Relaxed structures: MgRuIrSn

In MgRuIrSn, every Sn atom was replaced by Al, Ga or Ge. Each began in the structure of MgRuIrSn, and the atoms and the lattice relaxed within its symmetry.

MgRuIrSn (F-43m), relaxed in TM (VASP):
{"group": "F-43m", "cell": {"a": 6.274}, "sites": [["Ir", "4d", 0.25, 0.25, 0.75], ["Mg", "4a", 0, 0, 0], ["Ru", "4c", 0.25, 0.25, 0.25], ["Sn", "4b", 0, 0, 0.5]]}

MgRuIrSn (F-43m), relaxed in r2SCAN+SOC (our DFT code):
{"group": "F-43m", "cell": {"a": 6.288}, "sites": [["Ir", "4d", 0.25, 0.25, 0.75], ["Mg", "4a", 0, 0, 0], ["Ru", "4c", 0.25, 0.25, 0.25], ["Sn", "4b", 0, 0, 0.5]]}

MgRuIrAl (F-43m), relaxed in PBEsol (our DFT code):
{"group": "F-43m", "cell": {"a": 6.05}, "sites": [["Al", "4b", 0, 0, 0.5], ["Ir", "4d", 0.25, 0.25, 0.75], ["Mg", "4a", 0, 0, 0], ["Ru", "4c", 0.25, 0.25, 0.25]]}

MgRuIrAl (F-43m), relaxed in LDA (GPAW):
{"group": "F-43m", "cell": {"a": 6.002}, "sites": [["Al", "4b", 0, 0, 0.5], ["Ir", "4d", 0.25, 0.25, 0.75], ["Mg", "4a", 0, 0, 0], ["Ru", "4c", 0.25, 0.25, 0.25]]}

MgRuIrAl (F-43m), relaxed in TM (VASP):
{"group": "F-43m", "cell": {"a": 6.05}, "sites": [["Al", "4b", 0, 0, 0.5], ["Ir", "4d", 0.25, 0.25, 0.75], ["Mg", "4a", 0, 0, 0], ["Ru", "4c", 0.25, 0.25, 0.25]]}

MgRuIrAl (F-43m), relaxed in r2SCAN+SOC (our DFT code):
{"group": "F-43m", "cell": {"a": 6.064}, "sites": [["Al", "4b", 0, 0, 0.5], ["Ir", "4d", 0.25, 0.25, 0.75], ["Mg", "4a", 0, 0, 0], ["Ru", "4c", 0.25, 0.25, 0.25]]}

MgRuIrAl (F-43m), relaxed in HSE06 (our DFT code):
{"group": "F-43m", "cell": {"a": 6.049}, "sites": [["Al", "4b", 0, 0, 0.5], ["Ir", "4d", 0.25, 0.25, 0.75], ["Mg", "4a", 0, 0, 0], ["Ru", "4c", 0.25, 0.25, 0.25]]}

MgRuIrGa (F-43m), relaxed in PBEsol (our DFT code):
{"group": "F-43m", "cell": {"a": 6.062}, "sites": [["Ga", "4b", 0, 0, 0.5], ["Ir", "4d", 0.25, 0.25, 0.75], ["Mg", "4a", 0, 0, 0], ["Ru", "4c", 0.25, 0.25, 0.25]]}

MgRuIrGa (F-43m), relaxed in LDA (GPAW):
{"group": "F-43m", "cell": {"a": 6.015}, "sites": [["Ga", "4b", 0, 0, 0.5], ["Ir", "4d", 0.25, 0.25, 0.75], ["Mg", "4a", 0, 0, 0], ["Ru", "4c", 0.25, 0.25, 0.25]]}

MgRuIrGa (F-43m), relaxed in TM (VASP):
{"group": "F-43m", "cell": {"a": 6.065}, "sites": [["Ga", "4b", 0, 0, 0.5], ["Ir", "4d", 0.25, 0.25, 0.75], ["Mg", "4a", 0, 0, 0], ["Ru", "4c", 0.25, 0.25, 0.25]]}

MgRuIrGa (F-43m), relaxed in r2SCAN+SOC (our DFT code):
{"group": "F-43m", "cell": {"a": 6.08}, "sites": [["Ga", "4b", 0, 0, 0.5], ["Ir", "4d", 0.25, 0.25, 0.75], ["Mg", "4a", 0, 0, 0], ["Ru", "4c", 0.25, 0.25, 0.25]]}

MgRuIrGa (F-43m), relaxed in HSE06 (our DFT code):
{"group": "F-43m", "cell": {"a": 6.07}, "sites": [["Ga", "4b", 0, 0, 0.5], ["Ir", "4d", 0.25, 0.25, 0.75], ["Mg", "4a", 0, 0, 0], ["Ru", "4c", 0.25, 0.25, 0.25]]}

MgRuIrGe (F-43m), relaxed in LDA (GPAW):
{"group": "F-43m", "cell": {"a": 5.991}, "sites": [["Ge", "4b", 0, 0, 0.5], ["Ir", "4d", 0.25, 0.25, 0.75], ["Mg", "4a", 0, 0, 0], ["Ru", "4c", 0.25, 0.25, 0.25]]}

MgRuIrGe (F-43m), relaxed in TM (VASP):
{"group": "F-43m", "cell": {"a": 6.041}, "sites": [["Ge", "4b", 0, 0, 0.5], ["Ir", "4d", 0.25, 0.25, 0.75], ["Mg", "4a", 0, 0, 0], ["Ru", "4c", 0.25, 0.25, 0.25]]}

MgRuIrGe (F-43m), relaxed in r2SCAN+SOC (our DFT code):
{"group": "F-43m", "cell": {"a": 6.055}, "sites": [["Ge", "4b", 0, 0, 0.5], ["Ir", "4d", 0.25, 0.25, 0.75], ["Mg", "4a", 0, 0, 0], ["Ru", "4c", 0.25, 0.25, 0.25]]}

MgRuIrGe (F-43m), relaxed in HSE06 (our DFT code):
{"group": "F-43m", "cell": {"a": 6.035}, "sites": [["Ge", "4b", 0, 0, 0.5], ["Ir", "4d", 0.25, 0.25, 0.75], ["Mg", "4a", 0, 0, 0], ["Ru", "4c", 0.25, 0.25, 0.25]]}

MgRuIrGa (F-43m), held on the lattice of MgRuIrSn, relaxed in r2SCAN (our DFT code):
{"group": "F-43m", "cell": {"a": 6.288}, "sites": [["Ga", "4b", 0, 0, 0.5], ["Ir", "4d", 0.25, 0.25, 0.75], ["Mg", "4a", 0, 0, 0], ["Ru", "4c", 0.25, 0.25, 0.25]]}

MgRuIrGa (F-43m), held on the lattice of MgRuIrSn, relaxed in PBEsol (our DFT code):
{"group": "F-43m", "cell": {"a": 6.268}, "sites": [["Ga", "4b", 0, 0, 0.5], ["Ir", "4d", 0.25, 0.25, 0.75], ["Mg", "4a", 0, 0, 0], ["Ru", "4c", 0.25, 0.25, 0.25]]}

MgRuIrGa (F-43m), held on the lattice of MgRuIrSn, relaxed in LDA (GPAW):
{"group": "F-43m", "cell": {"a": 6.211}, "sites": [["Ga", "4b", 0, 0, 0.5], ["Ir", "4d", 0.25, 0.25, 0.75], ["Mg", "4a", 0, 0, 0], ["Ru", "4c", 0.25, 0.25, 0.25]]}

MgRuIrGa (F-43m), held on the lattice of MgRuIrSn, relaxed in TM (VASP):
{"group": "F-43m", "cell": {"a": 6.274}, "sites": [["Ga", "4b", 0, 0, 0.5], ["Ir", "4d", 0.25, 0.25, 0.75], ["Mg", "4a", 0, 0, 0], ["Ru", "4c", 0.25, 0.25, 0.25]]}

MgRuIrGa (F-43m), held on the lattice of MgRuIrSn, relaxed in r2SCAN+SOC (our DFT code):
{"group": "F-43m", "cell": {"a": 6.288}, "sites": [["Ga", "4b", 0, 0, 0.5], ["Ir", "4d", 0.25, 0.25, 0.75], ["Mg", "4a", 0, 0, 0], ["Ru", "4c", 0.25, 0.25, 0.25]]}

MgRuIrGa (F-43m), held on the lattice of MgRuIrSn, relaxed in HSE06 (our DFT code):
{"group": "F-43m", "cell": {"a": 6.266}, "sites": [["Ga", "4b", 0, 0, 0.5], ["Ir", "4d", 0.25, 0.25, 0.75], ["Mg", "4a", 0, 0, 0], ["Ru", "4c", 0.25, 0.25, 0.25]]}
